Relaxed structures: RuCo5Cu2

The amount of Au in RuCo5Cu2 was varied, by putting it in place of one Cu atom in cells of 32 and 16 atoms. In each cell the atoms and the lattice relaxed.

RuCo5Cu2 (P-6m2), spin-polarized, relaxed in r2SCAN:
{"group": "P-6m2", "cell": {"a": 2.527, "c": 16.534}, "sites": [["Co", "1e", "2/3", "1/3", 0], ["Co", "2h", "1/3", "2/3", 0.1215], ["Co", "2i", "2/3", "1/3", 0.2389], ["Cu", "2h", "1/3", "2/3", 0.3652], ["Ru", "1f", "2/3", "1/3", 0.5]]}

RuCo5Cu2 (P-6m2), spin-polarized, relaxed in HSE06 (doubtful: the cells may be in different spin or electronic states, so their differences needn't come from the stated change):
{"group": "P-6m2", "cell": {"a": 2.566, "c": 17.209}, "sites": [["Co", "1e", "2/3", "1/3", 0], ["Co", "2h", "1/3", "2/3", 0.1203], ["Co", "2i", "2/3", "1/3", 0.2429], ["Cu", "2h", "1/3", "2/3", 0.3697], ["Ru", "1f", "2/3", "1/3", 0.5]]}

Au substituting for Cu in RuCo5Cu2 (P-6m2), 12.5% Au, spin-polarized, relaxed in r2SCAN:
{"group": "P3m1", "cell": {"a": 5.077, "c": 16.672}, "sites": [["Au", "1a", 0, 0, 0.3624], ["Co", "1a", 0, 0, 0.1188], ["Co", "1a", 0, 0, 0.878], ["Co", "1c", "2/3", "1/3", 0.2387], ["Co", "1c", "2/3", "1/3", 0.7614], ["Co", "1c", "2/3", "1/3", 0.9988], ["Co", "3d", 0.1673, 0.3345, 0.7626], ["Co", "3d", 0.1675, 0.335, 0.9994], ["Co", "3d", 0.1714, 0.3428, 0.2338], ["Co", "3d", 0.5013, 0.0027, 0.8783], ["Co", "3d", 0.5034, 0.0069, 0.1183], ["Cu", "1a", 0, 0, 0.6377], ["Cu", "3d", 0.0006, 0.5003, 0.3662], ["Cu", "3d", 0.5003, 0.0007, 0.6371], ["Ru", "1c", "2/3", "1/3", 0.5012], ["Ru", "3d", 0.1679, 0.3358, 0.5051]]}

Au substituting for Cu in RuCo5Cu2 (P-6m2), 12.5% Au, spin-polarized, relaxed in PBEsol:
{"group": "P3m1", "cell": {"a": 5.039, "c": 16.463}, "sites": [["Au", "1a", 0, 0, 0.3637], ["Co", "1a", 0, 0, 0.118], ["Co", "1a", 0, 0, 0.8797], ["Co", "1c", "2/3", "1/3", 0.2352], ["Co", "1c", "2/3", "1/3", 0.7633], ["Co", "1c", "2/3", "1/3", 0.9985], ["Co", "3d", 0.0001, 0.5001, 0.8796], ["Co", "3d", 0.1666, 0.3332, 0.7633], ["Co", "3d", 0.1666, 0.3333, 0.9988], ["Co", "3d", 0.1694, 0.3387, 0.2337], ["Co", "3d", 0.5006, 0.0011, 0.1178], ["Cu", "1a", 0, 0, 0.6379], ["Cu", "3d", 0.0005, 0.5002, 0.3646], ["Cu", "3d", 0.5007, 0.0013, 0.638], ["Ru", "1c", "2/3", "1/3", 0.4998], ["Ru", "3d", 0.1686, 0.3372, 0.5055]]}

Au substituting for Cu in RuCo5Cu2 (P-6m2), 25% Au, spin-polarized, relaxed in r2SCAN:
16
Lattice="2.568 0 0 -1.284 2.224 0 0 0 33.3385" pbc="T T T"
Co 0 1.483 1.788
Co 1.284 0.741 3.702
Au 0 1.483 6.06
Ru 1.284 0.741 8.624
Cu 0 1.483 10.817
Co 1.284 0.741 12.887
Co 0 1.483 14.805
Co 1.284 0.741 16.79
Co 0 1.483 18.777
Co 1.284 0.741 20.693
Cu 0 1.483 22.763
Ru 1.284 0.741 24.967
Cu 0 1.483 27.171
Co 1.284 0.741 29.239
Co 0 1.483 31.155
Co 1.284 0.741 33.142

Au substituting for Cu in RuCo5Cu2 (P-6m2), 25% Au, spin-polarized, relaxed in PBEsol:
16
Lattice="2.5475 0 0 -1.2738 2.2062 0 0 0 32.9622" pbc="T T T"
Co 0 1.471 1.757
Co 1.274 0.735 3.65
Au 0 1.471 5.99
Ru 1.274 0.735 8.529
Cu 0 1.471 10.699
Co 1.274 0.735 12.748
Co 0 1.471 14.649
Co 1.274 0.735 16.599
Co 0 1.471 18.549
Co 1.274 0.735 20.449
Cu 0 1.471 22.499
Ru 1.274 0.735 24.684
Cu 0 1.471 26.869
Co 1.274 0.735 28.919
Co 0 1.471 30.819
Co 1.274 0.735 32.769

Au substituting for Cu in RuCo5Cu2 (P-6m2), 25% Au, spin-polarized, relaxed in HSE06 (doubtful: the cells may be in different spin or electronic states, so their differences needn't come from the stated change):
16
Lattice="2.643 0 0 -1.3215 2.2889 0 0 0 34.0142" pbc="T T T"
Co 0 1.526 1.797
Co 1.322 0.763 3.867
Au 0 1.526 6.218
Ru 1.322 0.763 8.723
Cu 0 1.526 10.914
Co 1.322 0.763 13.086
Co 0 1.526 15.159
Co 1.322 0.763 17.16
Co 0 1.526 19.247
Co 1.322 0.763 21.181
Cu 0 1.526 23.283
Ru 1.322 0.763 25.484
Cu 0 1.526 27.686
Co 1.322 0.763 29.787
Co 0 1.526 31.721
Co 1.322 0.763 33.808

Au substituting for Cu in RuCo5Cu2 (P-6m2), 25% Au, spin-polarized, relaxed in HSE12 (doubtful: the cells may be in different spin or electronic states, so their differences needn't come from the stated change):
16
Lattice="2.6697 0 0 -1.3349 2.312 0 0 0 33.9608" pbc="T T T"
Co 0 1.541 1.819
Co 1.335 0.771 3.918
Au 0 1.541 6.274
Ru 1.335 0.771 8.788
Cu 0 1.541 10.955
Co 1.335 0.771 13.058
Co 0 1.541 15.018
Co 1.335 0.771 17.053
Co 0 1.541 19.188
Co 1.335 0.771 21.134
Cu 0 1.541 23.242
Ru 1.335 0.771 25.434
Cu 0 1.541 27.63
Co 1.335 0.771 29.735
Co 0 1.541 31.669
Co 1.335 0.771 33.751
